Relaxed structures: Mg3Zn5O8

One point defect at a time was put into Mg3Zn5O8: Mg vacancy (site 2 of 3); Zn-on-Mg antisite (site 2 of 3). The perfect cell has 48 atoms. Its lattice was held, and the atoms relaxed.

Mg3Zn5O8 (P3m1), relaxed in PBEsol (VASP):
{"group": "P3m1", "cell": {"a": 3.257, "c": 20.656}, "sites": [["Mg", "1a", 0, 0, 0.1245], ["Mg", "1a", 0, 0, 0.624], ["Mg", "1b", "1/3", "2/3", 0.4992], ["O", "1a", 0, 0, 0.2207], ["O", "1a", 0, 0, 0.4723], ["O", "1a", 0, 0, 0.7201], ["O", "1a", 0, 0, 0.9719], ["O", "1b", "1/3", "2/3", 0.0972], ["O", "1b", "1/3", "2/3", 0.347], ["O", "1b", "1/3", "2/3", 0.5951], ["O", "1b", "1/3", "2/3", 0.8464], ["Zn", "1a", 0, 0, 0.3763], ["Zn", "1a", 0, 0, 0.8756], ["Zn", "1b", "1/3", "2/3", 0.0013], ["Zn", "1b", "1/3", "2/3", 0.2508], ["Zn", "1b", "1/3", "2/3", 0.7502]]}

A neutral Mg vacancy (site 2 of 3) in Mg3Zn5O8 (P3m1), 48-atom cell, spin-polarized, relaxed in PBEsol (VASP):
{"group": "P31m", "cell": {"a": 5.642, "c": 20.656}, "sites": [["Mg", "2b", "1/3", "2/3", 0.5017], ["Mg", "3c", 0, 0.6598, 0.6263], ["Mg", "3c", 0, 0.6657, 0.1226], ["O", "1a", 0, 0, 0.0964], ["O", "1a", 0, 0, 0.3438], ["O", "1a", 0, 0, 0.623], ["O", "1a", 0, 0, 0.841], ["O", "2b", "1/3", "2/3", 0.0951], ["O", "2b", "1/3", "2/3", 0.3444], ["O", "2b", "1/3", "2/3", 0.5969], ["O", "2b", "1/3", "2/3", 0.8494], ["O", "3c", 0, 0.6362, 0.4681], ["O", "3c", 0, 0.6543, 0.7238], ["O", "3c", 0, 0.6661, 0.2186], ["O", "3c", 0, 0.6687, 0.9708], ["Zn", "1a", 0, 0, 0.0011], ["Zn", "1a", 0, 0, 0.2482], ["Zn", "1a", 0, 0, 0.7399], ["Zn", "2b", "1/3", "2/3", 0.2494], ["Zn", "2b", "1/3", "2/3", 0.7536], ["Zn", "2b", "1/3", "2/3", 0.9992], ["Zn", "3c", 0, 0.6711, 0.3773], ["Zn", "3c", 0, 0.6737, 0.8744]]}

A neutral Zn-on-Mg antisite (site 2 of 3) in Mg3Zn5O8 (P3m1), 48-atom cell, relaxed in PBEsol (VASP):
{"group": "P31m", "cell": {"a": 5.642, "c": 20.656}, "sites": [["Mg", "2b", "1/3", "2/3", 0.4994], ["Mg", "3c", 0, 0.6652, 0.6241], ["Mg", "3c", 0, 0.6664, 0.1244], ["O", "1a", 0, 0, 0.0973], ["O", "1a", 0, 0, 0.3459], ["O", "1a", 0, 0, 0.5972], ["O", "1a", 0, 0, 0.8462], ["O", "2b", "1/3", "2/3", 0.0971], ["O", "2b", "1/3", "2/3", 0.3471], ["O", "2b", "1/3", "2/3", 0.5951], ["O", "2b", "1/3", "2/3", 0.8465], ["O", "3c", 0, 0.666, 0.2205], ["O", "3c", 0, 0.6663, 0.7202], ["O", "3c", 0, 0.6665, 0.472], ["O", "3c", 0, 0.6668, 0.9719], ["Zn", "1a", 0, 0, 0.0014], ["Zn", "1a", 0, 0, 0.2499], ["Zn", "1a", 0, 0, 0.501], ["Zn", "1a", 0, 0, 0.75], ["Zn", "2b", "1/3", "2/3", 0.0012], ["Zn", "2b", "1/3", "2/3", 0.2509], ["Zn", "2b", "1/3", "2/3", 0.7504], ["Zn", "3c", 0, 0.6669, 0.8756], ["Zn", "3c", 0, 0.6688, 0.376]]}
